Crystal record: Y3RhAg2Ga3 (P-62m)

This crystal was derived from Sc3RhPd2Ga3 (P-62m) by replacing Sc by Y, then replacing Pd by Ag.

Structure relaxed by r2SCAN in our DFT code. Also run on that structure: rVV10 (VASP). Relaxed separately: PBEsol (our DFT code) and the machine-learned potential MACE-MPA-0.

Computing times, on virtual CPUs of a shared AMD EPYC server
Method | k-points | One run
r2SCAN (our DFT code) | 5×5×8 | 58 s on 1 CPU
PBEsol (our DFT code) | 5×5×8 | 32 s on 1 CPU
rVV10 (VASP) | 5×5×8 | not given
MACE-MPA-0 | n/a | under 1 s on 1 CPU
One run is the wall time to compute the 9-atom cell from scratch, at fixed geometry with those k-points, plus any analysis of its bands, orbitals and charges, which differs between methods.

r2SCAN: This metal's shear constants change too much with the k-mesh or smearing to give. The density of states is a broadened average over interpolated bands, and can be 20% or more from the value at the Fermi level itself.

Property | Method and value
Formation energy (eV/atom) | r2SCAN gives −0.624, PBEsol gives −0.607, MACE-MPA-0 gives −0.615
Volume per atom (Å³) | r2SCAN gives 20.44, PBEsol gives 19.82, MACE-MPA-0 gives 20.97
Bulk modulus (GPa) | r2SCAN gives 86, PBEsol gives 91, MACE-MPA-0 gives 77
Density of states within 0.4 eV of E_F (states/eV per atom) | r2SCAN gives 0.70, PBEsol gives 0.78, rVV10 gives 0.78
Shear modulus (GPa) | PBEsol gives 27, MACE-MPA-0 gives 31
Debye temperature from elasticity (K) | PBEsol gives 237, MACE-MPA-0 gives 254

It has no band gap in r2SCAN.

At 0 K, PBEsol finds no imaginary vibration at the zone centre.

The crystal is hexagonal (P-62m). Its primitive cell in extended XYZ format, in Å:
9
Lattice="7.1083 0 0 -3.5541 6.1559 0 0 0 4.2044" pbc="T T T"
Y -2.139 3.705 0
Y 4.278 0 0
Y 1.415 2.451 0
Ga -0.811 1.405 2.102
Ga 1.622 0 2.102
Ga 2.743 4.751 2.102
Rh 0 0 0
Ag 3.554 2.052 2.102
Ag 0 4.104 2.102